Relaxed structures: TaCrMo2N4

A uniaxial stress strained TaCrMo2N4 along [11-20]. Positive strain is tensile. The atoms and the rest of the lattice relaxed, so that the only stress is the imposed one.

TaCrMo2N4 (P-6m2), relaxed in r2SCAN (VASP):
{"group": "P-6m2", "cell": {"a": 2.841, "c": 11.171}, "sites": [["Cr", "1a", 0, 0, 0], ["Mo", "2g", 0, 0, 0.2408], ["N", "2h", "1/3", "2/3", 0.1115], ["N", "2i", "2/3", "1/3", 0.3722], ["Ta", "1b", 0, 0, 0.5]]}

TaCrMo2N4 (P-6m2), -0.75% uniaxial strain along [11-20], relaxed in PBEsol (VASP):
{"group": "Amm2", "cell": {"a": 11.119, "b": 2.8, "c": 4.896}, "sites": [["Cr", "2a", 0, 0, 0.001], ["Mo", "4c", 0.2407, 0, 0.9996], ["N", "4c", 0.1113, 0, 0.6679], ["N", "4c", 0.3712, 0, 0.3323], ["Ta", "2b", 0.5, 0, 0.9995]]}

TaCrMo2N4 (P-6m2), -0.75% uniaxial strain along [11-20], relaxed in r2SCAN (VASP):
{"group": "Amm2", "cell": {"a": 11.188, "b": 2.82, "c": 4.93}, "sites": [["Cr", "2a", 0, 0, 0.001], ["Mo", "4c", 0.2409, 0, 0.9995], ["N", "4c", 0.1113, 0, 0.6679], ["N", "4c", 0.3722, 0, 0.3323], ["Ta", "2b", 0.5, 0, 0.9995]]}

TaCrMo2N4 (P-6m2), -1.5% uniaxial strain along [11-20], relaxed in PBEsol (VASP):
{"group": "Amm2", "cell": {"a": 11.136, "b": 2.779, "c": 4.906}, "sites": [["Cr", "2a", 0, 0, 0.002], ["Mo", "4c", 0.2407, 0, 0.9992], ["N", "4c", 0.1112, 0, 0.6691], ["N", "4c", 0.3711, 0, 0.3312], ["Ta", "2b", 0.5, 0, 0.9991]]}

TaCrMo2N4 (P-6m2), -1.5% uniaxial strain along [11-20], relaxed in r2SCAN (VASP):
{"group": "Amm2", "cell": {"a": 11.205, "b": 2.798, "c": 4.939}, "sites": [["Cr", "2a", 0, 0, 0.002], ["Mo", "4c", 0.2409, 0, 0.999], ["N", "4c", 0.1111, 0, 0.6692], ["N", "4c", 0.3721, 0, 0.3313], ["Ta", "2b", 0.5, 0, 0.999]]}

TaCrMo2N4 (P-6m2), -2.25% uniaxial strain along [11-20], relaxed in PBEsol (VASP):
{"group": "Amm2", "cell": {"a": 11.152, "b": 2.758, "c": 4.915}, "sites": [["Cr", "2a", 0, 0, 0.0031], ["Mo", "4c", 0.2408, 0, 0.9988], ["N", "4c", 0.111, 0, 0.6702], ["N", "4c", 0.371, 0, 0.3301], ["Ta", "2b", 0.5, 0, 0.9986]]}

TaCrMo2N4 (P-6m2), -2.25% uniaxial strain along [11-20], relaxed in r2SCAN (VASP):
{"group": "Amm2", "cell": {"a": 11.222, "b": 2.777, "c": 4.948}, "sites": [["Cr", "2a", 0, 0, 0.0031], ["Mo", "4c", 0.241, 0, 0.9986], ["N", "4c", 0.111, 0, 0.6703], ["N", "4c", 0.372, 0, 0.3303], ["Ta", "2b", 0.5, 0, 0.9985]]}

TaCrMo2N4 (P-6m2), -2.25% uniaxial strain along [11-20], other dimensions held, relaxed in PBEsol (VASP):
{"group": "Amm2", "cell": {"a": 11.103, "b": 2.758, "c": 4.887}, "sites": [["Cr", "2a", 0, 0, 0.0024], ["Mo", "4c", 0.2407, 0, 0.9991], ["N", "4c", 0.1109, 0, 0.6696], ["N", "4c", 0.3709, 0, 0.3307], ["Ta", "2b", 0.5, 0, 0.9989]]}

TaCrMo2N4 (P-6m2), -2.25% uniaxial strain along [11-20], other dimensions held, relaxed in r2SCAN (VASP):
{"group": "Amm2", "cell": {"a": 11.171, "b": 2.777, "c": 4.921}, "sites": [["Cr", "2a", 0, 0, 0.0024], ["Mo", "4c", 0.2409, 0, 0.9989], ["N", "4c", 0.1109, 0, 0.6697], ["N", "4c", 0.3719, 0, 0.3308], ["Ta", "2b", 0.5, 0, 0.9988]]}
